Relaxed structures: Si3CGe2

The amount of B in Si3CGe2 was varied, by putting it in place of one C atom (site 2 of 2) in cells of 72, 36 and 24 atoms. In each cell the atoms and the lattice relaxed.

B substituting for C (site 2 of 2) in Si3CGe2 (Cm), 8.33% B, relaxed in PBEsol:
72
Lattice="0 10.7769 0 1.6265 -5.3884 9.3402 12.1637 0 -0.0418" pbc="T T T"
Ge 9.96 0.004 0.335
Ge 9.96 3.588 0.335
Ge 3.9 5.379 0.349
Ge 9.955 7.185 0.325
Ge 3.9 8.99 0.349
Ge 3.888 1.796 0.35
Si 2.994 0.004 1.528
Si 9.078 1.796 1.517
Si 2.994 3.588 1.528
Si 9.092 5.388 1.518
Si 3.064 7.185 1.531
Si 9.092 8.981 1.518
C 1.088 0.041 1.738
C 7.172 1.796 1.716
C 1.088 3.551 1.738
C 7.185 5.378 1.713
C 7.185 8.991 1.713
B 1.093 7.185 1.775
Si 6.738 0.001 2.671
Si 0.657 1.796 2.693
Si 6.738 3.591 2.671
Si 0.658 5.323 2.715
Si 6.785 7.185 2.685
Si 0.658 9.046 2.715
Ge 10.55 -1.752 3.317
Ge 4.463 -0.001 3.32
Ge 10.544 1.796 3.308
Ge 4.463 3.594 3.32
Ge 10.55 5.344 3.317
Ge 4.526 7.185 3.316
Si 10.114 7.185 4.623
Si 3.984 -1.806 4.659
Si 10.021 0.017 4.667
Si 3.983 1.796 4.668
Si 10.021 3.575 4.667
Si 3.984 5.398 4.659
Ge 7.793 7.185 5.039
Ge 1.65 -1.777 5.053
Ge 7.703 0.016 5.058
Ge 1.655 1.796 5.066
Ge 7.703 3.577 5.058
Ge 1.65 5.369 5.053
Si 1.245 -3.592 6.599
Si 7.321 -1.806 6.595
Si 1.23 -0.017 6.611
Si 7.271 1.796 6.622
Si 1.23 3.609 6.611
Si 7.321 5.398 6.595
Ge 11.053 -3.592 6.713
Ge 4.956 -1.794 6.74
Ge 11.029 0.01 6.728
Ge 11.029 3.583 6.728
Ge 4.956 5.387 6.74
Ge 4.916 1.796 6.764
Si 4.046 -3.592 7.885
Si 10.136 -1.803 7.86
Si 4.029 -0.013 7.901
Si 10.104 1.796 7.881
Si 4.029 3.605 7.901
Si 10.136 5.395 7.86
C 2.186 -3.592 8.332
C 8.28 -1.807 8.316
C 2.166 -0.032 8.32
C 8.248 1.796 8.323
C 2.166 3.624 8.32
C 8.28 5.399 8.316
Si 1.81 -5.377 9.327
Si 7.906 -3.592 9.306
Si 1.81 -1.808 9.327
Si 7.902 -0.019 9.308
Si 1.806 1.796 9.307
Si 7.902 3.611 9.308

B substituting for C (site 2 of 2) in Si3CGe2 (Cm), 16.7% B, relaxed in PBEsol:
36
Lattice="6.1039 5.3827 -0.0279 -6.1039 5.3827 0.0279 -4.4824 0 9.379" pbc="T T T"
Ge 3.914 5.377 0.345
Ge -2.19 3.594 0.373
Ge -2.205 7.177 0.363
Si 3.015 3.585 1.535
Si 3.069 7.177 1.536
Si -3.089 5.386 1.562
C 1.103 3.553 1.739
C -5 5.418 1.767
B 1.096 7.177 1.78
Si 0.691 1.794 2.709
Si 0.651 5.318 2.72
Si 0.651 9.036 2.72
Ge -1.574 1.794 3.353
Ge -1.628 5.337 3.365
Ge -1.628 9.017 3.365
Si -2.167 3.561 4.714
Si -8.27 5.41 4.742
Si -2.075 7.177 4.678
Ge -4.492 3.593 5.1
Ge 1.612 5.378 5.072
Ge -4.4 7.177 5.093
Si -4.871 5.375 6.639
Si -4.871 8.978 6.639
Si -4.906 1.794 6.653
Ge -1.14 3.58 6.773
Ge -7.244 5.391 6.801
Ge -1.156 7.177 6.782
Si -2.07 1.794 7.931
Si -2.057 5.376 7.926
Si -2.057 8.977 7.926
C -3.921 5.361 8.345
C -3.921 8.993 8.345
C -3.932 1.794 8.365
Si -4.291 7.177 9.343
Si -4.292 3.593 9.365
Si -10.396 5.378 9.393

B substituting for C (site 2 of 2) in Si3CGe2 (Cm), 25% B, relaxed in PBEsol:
24
Lattice="6.1279 1.7866 -0.0372 -0.005 7.1634 -0.0081 1.6158 1.7792 9.3525" pbc="T T T"
Ge 3.931 1.784 0.343
Ge 3.939 5.373 0.316
Si 3.079 3.59 1.533
Si 3.012 7.153 1.523
C 1.1 7.157 1.737
B 1.103 3.581 1.772
Si 0.681 1.737 2.718
Si 0.651 5.419 2.712
Ge 4.546 3.535 3.328
Ge 4.491 7.195 3.327
Si 3.987 5.358 4.638
Si 3.923 8.958 4.693
Ge 1.612 1.762 5.059
Ge 1.65 5.384 5.06
Si 1.201 3.562 6.602
Si 1.218 7.165 6.625
Ge 4.955 5.366 6.737
Ge 4.977 8.937 6.746
Si 4.042 3.568 7.897
Si 4.034 7.156 7.9
C 2.17 3.545 8.304
C 2.175 7.175 8.316
Si 1.808 5.372 9.306
Si 1.807 8.931 9.329
